Orthorhombic AlB5N4P2 from first principles

The starting structure is that of BN (P6_3/mmc), with 1/6 of the B replaced by Al and 1/3 of the N replaced by P in one ordered arrangement.

We optimised the atoms and lattice with plane-wave PBE+D3(BJ) in VASP, keeping the symmetry. We then ran the hybrid HSE06@PBE (GPAW) on the result. For comparison we relaxed it with the machine-learned potential MACE-MPA-0+D3(BJ).

Computing times, on virtual CPUs of a shared server
Method | k-points | One run
PBE+D3(BJ) (VASP) | 9×9×4 | not given
r2SCAN+D3(BJ) (VASP) | 9×9×4 | not given
HSE06@PBE (GPAW) | 5×5×2 | 8.7 min on 4 CPUs
MACE-MPA-0+D3(BJ) | n/a | under 1 s on 1 CPU
One run is the wall time to compute the 12-atom cell from scratch, at fixed geometry with those k-points, plus any analysis of its bands, orbitals and charges, which differs between methods.

A machine-learned potential finds that this structure, once disturbed, distorts and gains at least 151 meV per atom. The HSE06@PBE k-mesh misses a band edge, which was reached by a step of 0.37 eV along the PBE+D3(BJ) bands. The formation energy's elemental references include orthorhombic P.

The crystal is orthorhombic, Amm2 (No. 38), with a = 6.694 Å, b = 2.817 Å, c = 15.065 Å. Its sites are B 2b (1/2, 0, 0.9965), 2a (0, 0, 0.9736), 2b (1/2, 0, 0.6847), 2a (0, 0, 0.6792), 2a (0, 0, 0.3253); N 2a (0, 0, 0.2261), 2b (1/2, 0, 0.7774), 2a (0, 0, 0.8735), 2b (1/2, 0, 0.4577); Al 2b (1/2, 0, 0.3412); P 2a (0, 0, 0.5490), 2b (1/2, 0, 0.1158).

Property | PBE+D3(BJ) | HSE06@PBE | MACE-MPA-0+D3(BJ)
Band gap (eV) | 0.30 | 1.25 | n/a
Formation energy (eV/atom) | −0.384 | n/a | −0.416
Volume per atom (Å³) | 11.83 | n/a | 11.40

In PBE+D3(BJ) the gap is indirect; the valence edge is mainly P p and B p; the conduction edge is mainly B p.

At 0 K, MACE-MPA-0+D3(BJ) finds it unstable, with imaginary vibration at the zone centre (down to 188i cm⁻¹).